Relaxed structures: Mg2CdZnO4

In Mg2CdZnO4, one Zn atom in 4 was replaced by Al, Cu or Ga. All runs used one cell of 32 atoms, in which the atoms and the lattice relaxed.

Mg2CdZnO4 (R3m), relaxed in PBE (VASP):
{"group": "R3m", "cell": {"a": 3.103, "c": 30.893}, "sites": [["Cd", "3a", 0, 0, 0.2494], ["Mg", "3a", 0, 0, 0.4956], ["Mg", "3a", 0, 0, 0.7503], ["O", "3a", 0, 0, 0.1229], ["O", "3a", 0, 0, 0.3788], ["O", "3a", 0, 0, 0.6322], ["O", "3a", 0, 0, 0.8663], ["Zn", "3a", 0, 0, 0.0046]]}

Al substituting for Zn in Mg2CdZnO4 (R3m), 1 in 4, spin-polarized, relaxed in PBE (VASP):
{"group": "R3m", "cell": {"a": 6.178, "c": 31.118}, "sites": [["Al", "3a", 0, 0, 0.0058], ["Cd", "3a", 0, 0, 0.2483], ["Cd", "9b", 0.1668, 0.3335, 0.5825], ["Mg", "3a", 0, 0, 0.4955], ["Mg", "3a", 0, 0, 0.7499], ["Mg", "9b", 0.1667, 0.3334, 0.8287], ["Mg", "9b", 0.1673, 0.3346, 0.084], ["O", "3a", 0, 0, 0.1228], ["O", "3a", 0, 0, 0.3789], ["O", "3a", 0, 0, 0.6335], ["O", "3a", 0, 0, 0.8653], ["O", "9b", 0.0292, 0.5146, 0.6374], ["O", "9b", 0.1674, 0.3347, 0.1985], ["O", "9b", 0.1679, 0.3358, 0.4548], ["O", "9b", 0.1783, 0.3565, 0.7106], ["Zn", "9b", 0.0035, 0.5017, 0.0037]]}

Cu substituting for Zn in Mg2CdZnO4 (R3m), 1 in 4, spin-polarized, relaxed in PBE (VASP):
32
Lattice="3.1582 5.3748 -0.0591 3.0756 -5.3271 0 0.0703 -3.5108 -10.2807" pbc="T T T"
O 3.077 -7.166 -9.259
O 1.473 -4.387 -9.259
O 4.522 -4.479 -9.159
O 3.142 -1.725 -9.236
Cd 3.064 -5.321 -7.672
Cd 1.579 -2.627 -7.695
Cd 4.686 -2.63 -7.733
Cd 3.13 0.065 -7.733
O 3.129 -3.498 -6.159
O 1.6 -0.849 -6.159
O 4.72 -0.814 -6.213
O 3.179 1.848 -6.2
Mg 3.156 -1.716 -5.02
Mg 1.619 0.947 -5.025
Mg 4.738 0.973 -5.048
Mg 3.201 3.635 -5.048
O 3.133 -5.281 -3.787
O 1.58 -2.626 -3.766
O 4.712 -2.584 -3.828
O 3.183 0.064 -3.828
Mg 3.154 -3.512 -2.57
Mg 1.6 -0.82 -2.57
Mg 4.711 -0.819 -2.607
Mg 3.188 1.853 -2.627
O 1.71 1 -1.472
O 3.143 -1.724 -1.419
O 4.773 0.943 -1.424
O 3.192 3.681 -1.424
Zn 4.609 -2.664 -0.157
Zn 3.062 0.015 -0.157
Cu 6.18 0.029 -0.197
Zn 4.658 2.702 -0.187

Ga substituting for Zn in Mg2CdZnO4 (R3m), 1 in 4, relaxed in PBE (VASP):
{"group": "R3m", "cell": {"a": 6.2, "c": 31.183}, "sites": [["Cd", "3a", 0, 0, 0.7517], ["Cd", "9b", 0.1673, 0.3346, 0.0846], ["Ga", "3a", 0, 0, 0.9949], ["Mg", "3a", 0, 0, 0.2494], ["Mg", "3a", 0, 0, 0.5044], ["Mg", "9b", 0.0002, 0.5001, 0.5045], ["Mg", "9b", 0.002, 0.501, 0.2491], ["O", "3a", 0, 0, 0.1346], ["O", "3a", 0, 0, 0.3666], ["O", "3a", 0, 0, 0.6209], ["O", "3a", 0, 0, 0.8774], ["O", "9b", 0.0007, 0.5003, 0.1349], ["O", "9b", 0.0017, 0.5008, 0.8781], ["O", "9b", 0.013, 0.5065, 0.6218], ["O", "9b", 0.1752, 0.3503, 0.6977], ["Zn", "9b", 0.1675, 0.3351, 0.3293]]}
